Relaxed structures: HgCr2Se4

In HgCr2Se4, one Hg atom in 4 was replaced by Al, Ag or Au. All runs used one cell of 28 atoms, in which the atoms and the lattice relaxed.

HgCr2Se4 (I41/amd), spin-polarized, relaxed in r2SCAN:
{"group": "I4_1/amd", "origin": 2, "cell": {"a": 7.657, "c": 10.824}, "sites": [["Cr", "8d", 0, 0, 0.5], ["Hg", "4a", 0, 0.25, 0.875], ["Se", "16h", 0, 0.0308, 0.2653]]}

HgCr2Se4 (I41/amd), spin-polarized, relaxed in PBEsol:
{"group": "I4_1/amd", "origin": 2, "cell": {"a": 7.564, "c": 10.689}, "sites": [["Cr", "8d", 0, 0, 0.5], ["Hg", "4a", 0, 0.25, 0.875], ["Se", "16h", 0, 0.0324, 0.2661]]}

HgCr2Se4 (I41/amd), spin-polarized, relaxed in HSE06:
{"group": "I4_1/amd", "origin": 2, "cell": {"a": 7.651, "c": 10.823}, "sites": [["Cr", "8d", 0, 0, 0.5], ["Hg", "4a", 0, 0.25, 0.875], ["Se", "16h", 0, 0.0308, 0.2654]]}

Al substituting for Hg in HgCr2Se4 (I41/amd), 1 in 4, spin-polarized, relaxed in r2SCAN:
{"group": "P-4m2", "cell": {"a": 7.626, "c": 10.797}, "sites": [["Al", "1a", 0, 0, 0], ["Cr", "4j", 0, 0.2475, 0.3721], ["Cr", "4k", 0.2497, 0.5, 0.1204], ["Hg", "1c", 0.5, 0.5, 0.5], ["Hg", "2g", 0, 0.5, 0.7477], ["Se", "4j", 0, 0.2209, 0.607], ["Se", "4j", 0, 0.2629, 0.1292], ["Se", "4k", 0.2181, 0.5, 0.3553], ["Se", "4k", 0.2826, 0.5, 0.888]]}

Al substituting for Hg in HgCr2Se4 (I41/amd), 1 in 4, spin-polarized, relaxed in PBEsol:
{"group": "P-4m2", "cell": {"a": 7.523, "c": 10.651}, "sites": [["Al", "1a", 0, 0, 0], ["Cr", "4j", 0, 0.248, 0.3721], ["Cr", "4k", 0.25, 0.5, 0.1208], ["Hg", "1c", 0.5, 0.5, 0.5], ["Hg", "2g", 0, 0.5, 0.7471], ["Se", "4j", 0, 0.219, 0.6061], ["Se", "4j", 0, 0.267, 0.1311], ["Se", "4k", 0.2166, 0.5, 0.3546], ["Se", "4k", 0.284, 0.5, 0.8888]]}

Al substituting for Hg in HgCr2Se4 (I41/amd), 1 in 4, spin-polarized, relaxed in HSE06:
{"group": "P-4m2", "cell": {"a": 7.636, "c": 10.755}, "sites": [["Al", "1a", 0, 0, 0], ["Cr", "4j", 0, 0.2471, 0.3725], ["Cr", "4k", 0.248, 0.5, 0.1202], ["Hg", "1c", 0.5, 0.5, 0.5], ["Hg", "2g", 0, 0.5, 0.7498], ["Se", "4j", 0, 0.2205, 0.6076], ["Se", "4j", 0, 0.2625, 0.1298], ["Se", "4k", 0.2172, 0.5, 0.3562], ["Se", "4k", 0.2838, 0.5, 0.8874]]}

Ag substituting for Hg in HgCr2Se4 (I41/amd), 1 in 4, spin-polarized, relaxed in r2SCAN:
{"group": "P-4m2", "cell": {"a": 7.63, "c": 10.794}, "sites": [["Ag", "1a", 0, 0, 0], ["Cr", "4j", 0, 0.25, 0.3729], ["Cr", "4k", 0.2459, 0.5, 0.1249], ["Hg", "1c", 0.5, 0.5, 0.5], ["Hg", "2g", 0, 0.5, 0.7516], ["Se", "4j", 0, 0.2199, 0.6097], ["Se", "4j", 0, 0.2769, 0.1384], ["Se", "4k", 0.2194, 0.5, 0.3594], ["Se", "4k", 0.2812, 0.5, 0.8904]]}

Ag substituting for Hg in HgCr2Se4 (I41/amd), 1 in 4, spin-polarized, relaxed in PBEsol:
{"group": "P-4m2", "cell": {"a": 7.528, "c": 10.649}, "sites": [["Ag", "1a", 0, 0, 0], ["Cr", "4j", 0, 0.2497, 0.3722], ["Cr", "4k", 0.2452, 0.5, 0.1241], ["Hg", "1c", 0.5, 0.5, 0.5], ["Hg", "2g", 0, 0.5, 0.7511], ["Se", "4j", 0, 0.2184, 0.6084], ["Se", "4j", 0, 0.2769, 0.1381], ["Se", "4k", 0.2177, 0.5, 0.3581], ["Se", "4k", 0.2831, 0.5, 0.8908]]}

Ag substituting for Hg in HgCr2Se4 (I41/amd), 1 in 4, spin-polarized, relaxed in HSE06:
{"group": "P-4m2", "cell": {"a": 7.633, "c": 10.791}, "sites": [["Ag", "1a", 0, 0, 0], ["Cr", "4j", 0, 0.2503, 0.3735], ["Cr", "4k", 0.2463, 0.5, 0.1255], ["Hg", "1c", 0.5, 0.5, 0.5], ["Hg", "2g", 0, 0.5, 0.7517], ["Se", "4j", 0, 0.2195, 0.61], ["Se", "4j", 0, 0.2782, 0.1393], ["Se", "4k", 0.2192, 0.5, 0.3599], ["Se", "4k", 0.2812, 0.5, 0.8906]]}

Au substituting for Hg in HgCr2Se4 (I41/amd), 1 in 4, spin-polarized, relaxed in r2SCAN:
{"group": "P-4m2", "cell": {"a": 7.62, "c": 10.785}, "sites": [["Au", "1a", 0, 0, 0], ["Cr", "4j", 0, 0.2495, 0.3725], ["Cr", "4k", 0.2466, 0.5, 0.1239], ["Hg", "1c", 0.5, 0.5, 0.5], ["Hg", "2g", 0, 0.5, 0.7512], ["Se", "4j", 0, 0.2202, 0.6094], ["Se", "4j", 0, 0.2752, 0.1369], ["Se", "4k", 0.2192, 0.5, 0.3584], ["Se", "4k", 0.2812, 0.5, 0.8901]]}

Au substituting for Hg in HgCr2Se4 (I41/amd), 1 in 4, spin-polarized, relaxed in PBEsol:
{"group": "P-4m2", "cell": {"a": 7.521, "c": 10.643}, "sites": [["Au", "1a", 0, 0, 0], ["Cr", "4j", 0, 0.2493, 0.3719], ["Cr", "4k", 0.2458, 0.5, 0.1232], ["Hg", "1c", 0.5, 0.5, 0.5], ["Hg", "2g", 0, 0.5, 0.7506], ["Se", "4j", 0, 0.2186, 0.6083], ["Se", "4j", 0, 0.2759, 0.137], ["Se", "4k", 0.2176, 0.5, 0.3573], ["Se", "4k", 0.283, 0.5, 0.8905]]}

Au substituting for Hg in HgCr2Se4 (I41/amd), 1 in 4, spin-polarized, relaxed in HSE06:
{"group": "P-4m2", "cell": {"a": 7.621, "c": 10.779}, "sites": [["Au", "1a", 0, 0, 0], ["Cr", "4j", 0, 0.2498, 0.3729], ["Cr", "4k", 0.2469, 0.5, 0.1244], ["Hg", "1c", 0.5, 0.5, 0.5], ["Hg", "2g", 0, 0.5, 0.7513], ["Se", "4j", 0, 0.2198, 0.6096], ["Se", "4j", 0, 0.2762, 0.1375], ["Se", "4k", 0.219, 0.5, 0.3588], ["Se", "4k", 0.2813, 0.5, 0.8903]]}
